VCr7Co4As12 (Pm)

The starting structure is that of Cr2CoP3 (Pm), with the Cr on one of its sites replaced by V, and P replaced by As.

VASP relaxed the atoms and the lattice in PBE, with PBE PAW potentials (V_pv, Cr_pv, Co, As), a 520 eV cutoff, Gaussian smearing of 0.1 eV and 5×8×2 k-points along the computed cell's own vectors. The spins are collinear and spin–orbit coupling is left out, so no moment has an orbital part. An atom's moment is the part within a sphere round it, so the atoms' moments needn't add up to the cell's. In a test, such moments on V to Ni lay typically 0.2 to 0.4 μB from measured ordered moments. In a test, a search of spin orders like the one below ended with antiparallel spins for three in four known antiferromagnets, and with parallel ones for seven in eight ferromagnets.

Computing times, on virtual CPUs of a shared Intel Xeon server
Method | k-points | Work | Runs | Total CPU time
PBE (VASP) | 5×8×2 | 1 cell of 24 atoms, relaxed | 8 | 17 h
A total includes any relaxation, mostly from another method's geometry, and further runs for band edges, spin states, other properties or references, whose cells and meshes can differ.

The PBE formation energy is against the pure elements, each relaxed by the same method, and has no fitted corrections. In a test on known compounds, such values lay typically 0.05 eV per atom from measured enthalpies, and over 0.18 in one case of ten. It doesn't show whether the crystal is stable against other compounds.

The crystal is monoclinic, Pm (No. 6), with a = 5.533 Å, b = 3.485 Å, c = 18.356 Å, β = 90.3°. These and the sites are of the conventional cell, and the computed one has 24 atoms.

Element | Site | Position | Spin moment in PBE (μB)
V | 1a | 0.0087, 0, 0.4012 | −1.33
Cr | 1a | 0.0061, 0, 0.0662 | 2.19
Cr | 1b | 0.4990, 1/2, 0.8988 | 2.07
Cr | 1b | 0.4926, 1/2, 0.5719 | −2.20
Cr | 1b | 0.4948, 1/2, 0.2316 | 2.00
Cr | 1b | 0.0008, 1/2, 0.9303 | 1.49
Cr | 1b | 0.9956, 1/2, 0.6035 | −2.43
Cr | 1b | 0.9979, 1/2, 0.2666 | 2.07
Co | 1a | 0.5046, 0, 0.7682 | 0.06
Co | 1a | 0.5023, 0, 0.4320 | −0.57
Co | 1a | 0.5016, 0, 0.0977 | 0.36
Co | 1a | 0.0041, 0, 0.7350 | −0.04
As | 1a | 0.7042, 0, 0.9713 | −0.10
As | 1a | 0.6989, 0, 0.6464 | 0.09
As | 1a | 0.7004, 0, 0.3048 | −0.07
As | 1a | 0.1977, 0, 0.8568 | −0.06
As | 1a | 0.2034, 0, 0.5279 | 0.09
As | 1a | 0.2027, 0, 0.1908 | −0.10
As | 1b | 0.2961, 1/2, 0.7009 | 0.05
As | 1b | 0.3147, 1/2, 0.3599 | −0.02
As | 1b | 0.3084, 1/2, 0.0248 | −0.09
As | 1b | 0.8015, 1/2, 0.8036 | −0.03
As | 1b | 0.7776, 1/2, 0.4738 | 0.08
As | 1b | 0.7862, 1/2, 0.1360 | −0.09

Property | Method and value
Net spin moment of the 24-atom cell | PBE gives 3.33 μB
Formation energy | PBE gives −0.229 eV/atom
Volume | PBE gives 14.75 Å³ per atom

In PBE the state given has antiparallel spins that don't cancel, and no gap or one of under 0.1 eV. Its spins started with sizes of 3 μB on Cr and 2.5 μB on some of the Co. The crystal was first relaxed from a start with parallel spins, and two other patterns of signs were then tried at that geometry. The lower lay 4 meV per atom of Co or Cr below the first state, so it was relaxed in its turn and is the one given. The first had parallel spins, with a net moment of 14.60 μB for this cell. So small a difference leaves the true order open. The relaxation kept the symmetry of the atoms and their starting spins. Any distortions of under 0.02 Å were then averaged out.